Relaxed structures: MgSc3In2

Films of MgSc3In2 with (10-10) faces were cut to different thicknesses. Each has the bulk's composition, and bare surfaces. Indices refer to the conventional cell of the ordered crystal (P-3m1). On the cubic axes of the simpler crystal in which Mg and In aren't told apart, (10-10) is of the type {211}. The in-plane lattice was held at the bulk's, and all atoms relaxed.

MgSc3In2 (P-3m1), relaxed in PBEsol:
{"group": "P-3m1", "cell": {"a": 4.963, "c": 12.185}, "sites": [["In", "1a", 0, 0, 0], ["In", "1b", 0, 0, 0.5], ["In", "2d", "1/3", "2/3", 0.8238], ["Mg", "2d", "1/3", "2/3", 0.3315], ["Sc", "2c", 0, 0, 0.2485], ["Sc", "2d", "1/3", "2/3", 0.0801], ["Sc", "2d", "1/3", "2/3", 0.5805]]}

MgSc3In2 (P-3m1), relaxed in r2SCAN+D3(BJ):
{"group": "P-3m1", "cell": {"a": 4.979, "c": 12.228}, "sites": [["In", "1a", 0, 0, 0], ["In", "1b", 0, 0, 0.5], ["In", "2d", "1/3", "2/3", 0.8232], ["Mg", "2d", "1/3", "2/3", 0.3313], ["Sc", "2c", 0, 0, 0.2489], ["Sc", "2d", "1/3", "2/3", 0.0801], ["Sc", "2d", "1/3", "2/3", 0.5801]]}

The (10-10) surface of MgSc3In2 (P-3m1), 4.3 Å film, relaxed in r2SCAN:
12
Lattice="5.0133 0 0 0 12.3123 0 0 0 15.8657" pbc="T T F"
Mg 0 4.123 6.19
In 0 10.249 6.519
Sc 0 0.957 6.616
Sc 0 7.332 6.804
In 2.507 0 7.933
Sc 2.507 3.052 7.892
In 2.507 6.156 7.933
Sc 2.507 9.261 7.974
Sc 0 4.98 9.062
Sc 0 11.356 9.25
In 0 2.064 9.347
Mg 0 8.19 9.676

The (10-10) surface of MgSc3In2 (P-3m1), 4.3 Å film, relaxed in PBEsol:
12
Lattice="4.9635 0 0 0 12.1847 0 0 0 15.8657" pbc="T T F"
Mg 0 4.095 6.21
In 0 10.151 6.52
Sc 0 0.954 6.641
Sc 0 7.253 6.811
In 2.482 0 7.933
Sc 2.482 3.025 7.91
In 2.482 6.092 7.933
Sc 2.482 9.16 7.956
Sc 0 4.932 9.055
Sc 0 11.23 9.225
In 0 2.034 9.346
Mg 0 8.089 9.655

The (10-10) surface of MgSc3In2 (P-3m1), 4.3 Å film, relaxed in r2SCAN+D3(BJ):
12
Lattice="4.9794 0 0 0 12.228 0 0 0 15.8657" pbc="T T F"
Mg 0 4.102 6.193
In 0 10.189 6.516
Sc 0 0.956 6.597
Sc 0 7.283 6.788
In 2.49 0 7.933
Sc 2.49 3.032 7.885
In 2.49 6.114 7.933
Sc 2.49 9.196 7.981
Sc 0 4.945 9.077
In 0 2.038 9.35
Sc 0 11.272 9.269
Mg 0 8.126 9.673

The (10-10) surface of MgSc3In2 (P-3m1), 8.6 Å film, relaxed in r2SCAN:
24
Lattice="5.0133 0 0 0 12.3123 0 0 0 20.1642" pbc="T T F"
Mg 0 4.062 6.482
Sc 0 0.899 6.697
In 0 10.19 6.722
Sc 0 7.236 6.753
In 2.507 5.851 7.682
In 2.507 12.009 7.667
Sc 2.507 2.75 7.768
Sc 2.507 8.955 7.882
In 0 2.257 9.431
Sc 0 5.27 9.372
Sc 0 11.438 9.531
Mg 0 8.376 9.563
Sc 2.507 0.874 10.633
Mg 2.507 3.936 10.602
In 2.507 10.055 10.734
Sc 2.507 7.043 10.792
Sc 0 3.357 12.283
Sc 0 9.562 12.396
In 0 0.304 12.497
In 0 6.462 12.483
In 2.507 2.122 13.443
Sc 2.507 5.076 13.411
Sc 2.507 11.413 13.467
Mg 2.507 8.25 13.683

The (10-10) surface of MgSc3In2 (P-3m1), 8.6 Å film, relaxed in PBEsol:
24
Lattice="4.9635 0 0 0 12.1847 0 0 0 20.1642" pbc="T T F"
Mg 0 4.018 6.508
Sc 0 0.89 6.767
Sc 0 7.147 6.777
In 0 10.082 6.764
In 2.482 5.774 7.724
In 2.482 11.854 7.694
Sc 2.482 2.709 7.811
Sc 2.482 8.835 7.884
Sc 0 5.212 9.38
In 0 2.229 9.464
Mg 0 8.285 9.557
Sc 0 11.325 9.554
Sc 2.482 0.86 10.61
Mg 2.482 3.899 10.607
In 2.482 9.956 10.701
Sc 2.482 6.973 10.784
Sc 0 3.349 12.28
In 0 6.41 12.44
Sc 0 9.476 12.353
In 0 0.33 12.471
In 2.482 2.102 13.401
Sc 2.482 5.037 13.387
Sc 2.482 11.295 13.397
Mg 2.482 8.167 13.656

The (10-10) surface of MgSc3In2 (P-3m1), 8.6 Å film, relaxed in r2SCAN+D3(BJ):
24
Lattice="4.9794 0 0 0 12.228 0 0 0 20.1642" pbc="T T F"
Mg 0 4.049 6.484
Sc 0 0.908 6.681
Sc 0 7.195 6.747
In 0 10.135 6.719
In 2.49 5.822 7.694
In 2.49 11.938 7.673
Sc 2.49 2.747 7.776
Sc 2.49 8.905 7.894
In 0 2.24 9.427
Sc 0 5.236 9.371
Sc 0 11.359 9.527
Mg 0 8.317 9.563
Sc 2.49 0.869 10.638
Mg 2.49 3.911 10.601
In 2.49 9.988 10.737
Sc 2.49 6.992 10.793
Sc 0 3.323 12.27
Sc 0 9.481 12.388
In 0 0.29 12.492
In 0 6.406 12.471
In 2.49 2.093 13.445
Sc 2.49 5.033 13.418
Sc 2.49 11.32 13.483
Mg 2.49 8.179 13.68

The (10-10) surface of MgSc3In2 (P-3m1), 12.9 Å film, relaxed in r2SCAN:
36
Lattice="5.0133 0 0 0 12.3123 0 0 0 24.4628" pbc="T T F"
Mg 0 4.122 6.386
Sc 0 0.988 6.617
Sc 0 7.301 6.599
In 0 10.261 6.61
In 2.507 5.996 7.665
In 2.507 12.153 7.665
Sc 2.507 2.891 7.809
Sc 2.507 9.095 7.857
Sc 0 5.257 9.266
In 0 2.238 9.371
Mg 0 8.329 9.401
Sc 0 11.401 9.404
Mg 2.507 4.059 10.716
Sc 2.507 0.956 10.753
Sc 2.507 7.142 10.78
In 2.507 10.123 10.776
In 0 0 12.231
Sc 0 3.07 12.218
In 0 6.156 12.231
Sc 0 9.242 12.245
In 2.507 2.189 13.686
Sc 2.507 5.171 13.683
Mg 2.507 8.254 13.746
Sc 2.507 11.357 13.71
Sc 0 0.911 15.059
Mg 0 3.983 15.062
In 0 10.074 15.092
Sc 0 7.056 15.197
Sc 2.507 3.217 16.606
Sc 2.507 9.421 16.654
In 2.507 0.159 16.798
In 2.507 6.316 16.798
Sc 0 11.325 17.845
In 0 2.052 17.853
Sc 0 5.011 17.864
Mg 0 8.19 18.076

The (10-10) surface of MgSc3In2 (P-3m1), 12.9 Å film, relaxed in PBEsol:
36
Lattice="4.9635 0 0 0 12.1847 0 0 0 24.4628" pbc="T T F"
Mg 0 4.108 6.424
Sc 0 7.241 6.649
Sc 0 1.001 6.683
In 0 10.179 6.656
In 2.482 5.954 7.728
In 2.482 12.037 7.71
Sc 2.482 2.881 7.86
Sc 2.482 9.017 7.888
Sc 0 5.207 9.295
In 0 2.216 9.403
Mg 0 8.25 9.424
Sc 0 11.295 9.431
Mg 2.482 4.029 10.736
Sc 2.482 0.958 10.765
Sc 2.482 7.081 10.794
In 2.482 10.037 10.784
In 0 0 12.231
Sc 0 3.037 12.223
In 0 6.092 12.231
Sc 0 9.148 12.239
In 2.482 2.148 13.679
Sc 2.482 5.104 13.669
Mg 2.482 8.156 13.727
Sc 2.482 11.227 13.698
Sc 0 0.89 15.032
Mg 0 3.935 15.039
In 0 9.969 15.06
Sc 0 6.978 15.168
Sc 2.482 3.168 16.575
Sc 2.482 9.303 16.603
In 2.482 6.231 16.734
In 2.482 0.148 16.753
In 0 2.005 17.806
Sc 0 4.943 17.814
Sc 0 11.184 17.78
Mg 0 8.077 18.039

The (10-10) surface of MgSc3In2 (P-3m1), 12.9 Å film, relaxed in r2SCAN+D3(BJ):
36
Lattice="4.9794 0 0 0 12.228 0 0 0 24.4628" pbc="T T F"
Mg 0 4.114 6.405
Sc 0 0.999 6.619
Sc 0 7.264 6.608
In 0 10.209 6.62
In 2.49 5.971 7.693
In 2.49 12.084 7.684
Sc 2.49 2.891 7.828
Sc 2.49 9.049 7.881
Sc 0 5.224 9.284
In 0 2.224 9.383
Mg 0 8.273 9.415
Sc 0 11.326 9.414
Mg 2.49 4.034 10.726
Sc 2.49 0.955 10.76
Sc 2.49 7.094 10.788
In 2.49 10.06 10.786
In 0 0 12.231
Sc 0 3.052 12.218
In 0 6.114 12.231
Sc 0 9.176 12.245
In 2.49 2.168 13.676
Sc 2.49 5.133 13.675
Mg 2.49 8.193 13.736
Sc 2.49 11.273 13.703
Sc 0 0.902 15.048
Mg 0 3.955 15.048
In 0 10.004 15.08
Sc 0 7.004 15.179
Sc 2.49 3.179 16.582
Sc 2.49 9.337 16.635
In 2.49 0.144 16.778
In 2.49 6.257 16.77
In 0 2.019 17.843
Sc 0 11.229 17.844
Sc 0 4.964 17.855
Mg 0 8.114 18.058
